Relaxed structures: Sr3CoC3P2N

In Sr3CoC3P2N, every Co atom was replaced by Rh or Ir. Each began in the structure of Sr3CoC3P2N, and the atoms and the lattice relaxed within its symmetry.

Sr3RhC3P2N (Pm), relaxed in PBEsol:
{"group": "Pm", "cell": {"a": 9.128, "b": 5.546, "c": 9.133, "beta": 117.94}, "sites": [["C", "1a", 0.1589, 0, 0.7064], ["C", "1a", 0.2932, 0, 0.4415], ["C", "1a", 0.5569, 0, 0.8382], ["C", "1b", 0.4567, 0.5, 0.1513], ["C", "1b", 0.6809, 0.5, 0.536], ["C", "1b", 0.8846, 0.5, 0.329], ["N", "1b", 0.0271, 0.5, 0.3505], ["N", "1b", 0.6624, 0.5, 0.6605], ["P", "1a", 0.0213, 0, 0.7803], ["P", "1a", 0.2155, 0, 0.2354], ["P", "1a", 0.761, 0, 0.9768], ["P", "1b", 0.2508, 0.5, 0.0295], ["Rh", "1a", 0.3401, 0, 0.6648], ["Rh", "1b", 0.6743, 0.5, 0.3259], ["Sr", "1a", 0.414, 0, 0.0529], ["Sr", "1a", 0.6515, 0, 0.5877], ["Sr", "1a", 0.9538, 0, 0.3533], ["Sr", "1b", 0.0577, 0.5, 0.6679], ["Sr", "1b", 0.3242, 0.5, 0.3937], ["Sr", "1b", 0.615, 0.5, 0.9185]]}

Sr3IrC3P2N (Pm), relaxed in PBEsol:
{"group": "Pm", "cell": {"a": 9.132, "b": 5.539, "c": 9.168, "beta": 117.73}, "sites": [["C", "1a", 0.1587, 0, 0.7085], ["C", "1a", 0.292, 0, 0.4439], ["C", "1a", 0.5555, 0, 0.837], ["C", "1b", 0.4605, 0.5, 0.1528], ["C", "1b", 0.68, 0.5, 0.5357], ["C", "1b", 0.8861, 0.5, 0.3331], ["Ir", "1a", 0.3391, 0, 0.6658], ["Ir", "1b", 0.6752, 0.5, 0.3278], ["N", "1b", 0.0279, 0.5, 0.3515], ["N", "1b", 0.6596, 0.5, 0.6592], ["P", "1a", 0.0206, 0, 0.7815], ["P", "1a", 0.2172, 0, 0.2388], ["P", "1a", 0.7594, 0, 0.9742], ["P", "1b", 0.2558, 0.5, 0.0266], ["Sr", "1a", 0.4156, 0, 0.0566], ["Sr", "1a", 0.6527, 0, 0.5868], ["Sr", "1a", 0.9505, 0, 0.3502], ["Sr", "1b", 0.0621, 0.5, 0.6682], ["Sr", "1b", 0.3222, 0.5, 0.3896], ["Sr", "1b", 0.6092, 0.5, 0.912]]}
